Relaxed structures: MgCd2Se3

In MgCd2Se3, every Mg atom was replaced by Be or Zn. Each began in the structure of MgCd2Se3, and the atoms and the lattice relaxed within its symmetry.

MgCd2Se3 (P3m1), relaxed in r2SCAN+D3(BJ)-ATM (our DFT code):
{"group": "P3m1", "cell": {"a": 4.278, "c": 20.923}, "sites": [["Cd", "1a", 0, 0, 0.5029], ["Cd", "1b", "1/3", "2/3", 0.1627], ["Cd", "1c", "2/3", "1/3", 0.3331], ["Cd", "1c", "2/3", "1/3", 0.8325], ["Mg", "1a", 0, 0, 0.9995], ["Mg", "1b", "1/3", "2/3", 0.6695], ["Se", "1a", 0, 0, 0.3767], ["Se", "1a", 0, 0, 0.877], ["Se", "1b", "1/3", "2/3", 0.0361], ["Se", "1b", "1/3", "2/3", 0.547], ["Se", "1c", "2/3", "1/3", 0.2068], ["Se", "1c", "2/3", "1/3", 0.7061]]}

MgCd2Se3 (P3m1), relaxed in WC (SIESTA):
{"group": "P3m1", "cell": {"a": 4.292, "c": 20.949}, "sites": [["Cd", "1a", 0, 0, 0.502], ["Cd", "1b", "1/3", "2/3", 0.1639], ["Cd", "1c", "2/3", "1/3", 0.3332], ["Cd", "1c", "2/3", "1/3", 0.8328], ["Mg", "1a", 0, 0, 0], ["Mg", "1b", "1/3", "2/3", 0.6691], ["Se", "1a", 0, 0, 0.376], ["Se", "1a", 0, 0, 0.8765], ["Se", "1b", "1/3", "2/3", 0.0375], ["Se", "1b", "1/3", "2/3", 0.5455], ["Se", "1c", "2/3", "1/3", 0.2071], ["Se", "1c", "2/3", "1/3", 0.7065]]}

BeCd2Se3 (P3m1), relaxed in r2SCAN+D3(BJ)-ATM (our DFT code):
{"group": "P3m1", "cell": {"a": 4.066, "c": 20.51}, "sites": [["Be", "1a", 0, 0, 0.9911], ["Be", "1b", "1/3", "2/3", 0.6724], ["Cd", "1a", 0, 0, 0.5119], ["Cd", "1b", "1/3", "2/3", 0.1491], ["Cd", "1c", "2/3", "1/3", 0.3307], ["Cd", "1c", "2/3", "1/3", 0.8304], ["Se", "1a", 0, 0, 0.3854], ["Se", "1a", 0, 0, 0.8845], ["Se", "1b", "1/3", "2/3", 0.0216], ["Se", "1b", "1/3", "2/3", 0.5658], ["Se", "1c", "2/3", "1/3", 0.2041], ["Se", "1c", "2/3", "1/3", 0.7029]]}
